Relaxed structures: Ga2Al3

In Ga2Al3, every Ga atom was replaced by Si or Pb. Each began in the structure of Ga2Al3, and the atoms and the lattice relaxed within its symmetry.

Ga2Al3 (Immm), relaxed in PBEsol (VASP):
{"group": "Immm", "cell": {"a": 2.891, "b": 4.116, "c": 13.95}, "sites": [["Al", "2c", 0, 0, 0.5], ["Al", "4i", 0, 0, 0.1001], ["Ga", "4i", 0, 0, 0.3016]]}

Si2Al3 (Immm), unstable to distortion according to a learned potential, relaxed in PBEsol (VASP) (doubtful):
{"group": "Immm", "cell": {"a": 2.834, "b": 3.99, "c": 13.473}, "sites": [["Al", "2c", 0, 0, 0.5], ["Al", "4i", 0, 0, 0.1056], ["Si", "4i", 0, 0, 0.3003]]}

Pb2Al3 (Immm), held on the lattice of Ga2Al3, relaxed in PBEsol (VASP):
{"group": "Immm", "cell": {"a": 2.891, "b": 4.117, "c": 13.95}, "sites": [["Al", "2c", 0, 0, 0.5], ["Al", "4i", 0, 0, 0.087], ["Pb", "4i", 0, 0, 0.3112]]}
